Crystal record: NaAg2Br2I (P3m1)

The starting structure is that of AgBr (Fm-3m), with 1/3 of the Br replaced by I and 1/3 of the Ag replaced by Na in one ordered arrangement.

Structure relaxed by PBEsol in the program VASP. Also run on that structure: the hybrid HSE06@PBE (GPAW). Relaxed separately: the machine-learned potential SevenNet-0.

Computing times, on virtual CPUs of a shared server
Method | k-points | One run
PBEsol (VASP) | 7×7×3 | not given
HSE06@PBE (GPAW) | 4×4×2 | 2.3 min on 2 CPUs
SevenNet-0 | n/a | under 1 s on 1 CPU
One run is the wall time to compute the 6-atom cell from scratch, at fixed geometry with those k-points, plus any analysis of its bands, orbitals and charges, which differs between methods.

Spin-orbit coupling is left out of the properties listed below, though the crystal holds I. The formation energy's elemental references include the Br2 molecule and the I2 molecule.

The crystal is trigonal (P3m1). Its primitive cell in JSON:
{"lattice_angstrom": [[0.0, -3.6456, 2.1048], [0.0, 3.6456, 2.1048], [-9.9765, 0.0, 0.0]], "species": ["Na", "Br", "Br", "Ag", "Ag", "I"], "fractional": [[0.3333, 0.6667, 0.6877], [0.3333, 0.6667, 0.1545], [0.6667, 0.3333, 0.8514], [0.0, 0.0, 0.0083], [0.6667, 0.3333, 0.3179], [0.0, 0.0, 0.4802]]}

Na has 3 Br at 2.93 and 3 I at 3.19 Å.

Property | Method and value
Band gap (eV) | PBEsol gives 1.24, HSE06@PBE gives 2.50
Formation energy (eV/atom) | PBEsol gives −0.740, SevenNet-0 gives −0.766
Volume per atom (Å³) | PBEsol gives 25.52, SevenNet-0 gives 27.60
Bulk modulus (GPa) | PBEsol gives 34
Harmonic-mean electron mass (m_e) | PBEsol gives 0.218
Harmonic-mean hole mass (m_e) | PBEsol gives 0.77

In PBEsol the gap is direct; the valence edge is mainly Ag d and I p; the conduction edge is mainly Ag s and Br s.

At 0 K, PBEsol finds no imaginary vibration at the zone centre, though SevenNet-0 finds a vibration that is very soft or unstable.